Relaxed structures: Mn4N

In Mn4N, every Mn atom was replaced by Co, Ni or Cd. Each began in the structure of Mn4N, and the atoms and the lattice relaxed within its symmetry.

Cd4N (Pm-3m), unstable to distortion according to a learned potential, relaxed in PBEsol:
{"group": "Pm-3m", "cell": {"a": 4.577}, "sites": [["Cd", "1a", 0, 0, 0], ["Cd", "3c", 0, 0.5, 0.5], ["N", "1b", 0.5, 0.5, 0.5]]}
